Crystal record: Sn2GeSe6 (C2/m)

The starting structure is that of SnSe2 (P-3m1), with 1/3 of the Sn replaced by Ge in one ordered arrangement.

How was it computed?
The geometry is from PBE+D3(BJ) (VASP, 500 eV cutoff) under symmetry constraints. Single-point runs followed with r2SCAN+rVV10 (VASP). Values from the machine-learned potential MACE-MPA-0+D3(BJ) follow a separate relaxation.

Computing times, on virtual CPUs of a shared server
Method | k-points | One run
PBE+D3(BJ) (VASP) | 7×7×3 | 3.5 min on 1 CPU
r2SCAN+rVV10 (VASP) | 7×7×3 | 6.3 min on 1 CPU
MACE-MPA-0+D3(BJ) | n/a | under 1 s on 1 CPU
One run is the wall time to compute the 9-atom cell from scratch, at fixed geometry with those k-points, plus any analysis of its bands, orbitals and charges, which differs between methods.

Where are the atoms?
The crystal is monoclinic (C2/m). Its primitive cell in extended XYZ format, in Å:
9
Lattice="0 -3.7671 0 -6.8302 1.8836 -0.1546 2.3741 0 -8.5531" pbc="T T T"
Ge 0 -1.884 0
Se -4.892 0 -6.155
Se -1.032 0 -5.564
Se -1.815 0 -0.184
Se -2.641 -1.884 -8.524
Se -3.424 -1.884 -3.144
Se 0.436 -1.884 -2.553
Sn -1.49 0 -2.872
Sn -2.967 -1.884 -5.836

Sn has 6 Se at 2.71 to 2.73 Å; Ge has 6 Se at 2.59 to 2.62 Å.

What does the calculation predict?
Property | PBE+D3(BJ) | MACE-MPA-0+D3(BJ) | r2SCAN+rVV10
Band gap (eV) | 0.00 | n/a | 0.21
Formation energy (eV/atom) | −0.280 | −0.332 | n/a
Volume per atom (Å³) | 24.61 | 24.41 | n/a
Bulk modulus (GPa) | n/a | 26 | n/a

It has no band gap in PBE+D3(BJ).

What is known of its stability?
At 0 K, MACE-MPA-0+D3(BJ) finds no imaginary vibration in a supercell of 18 atoms.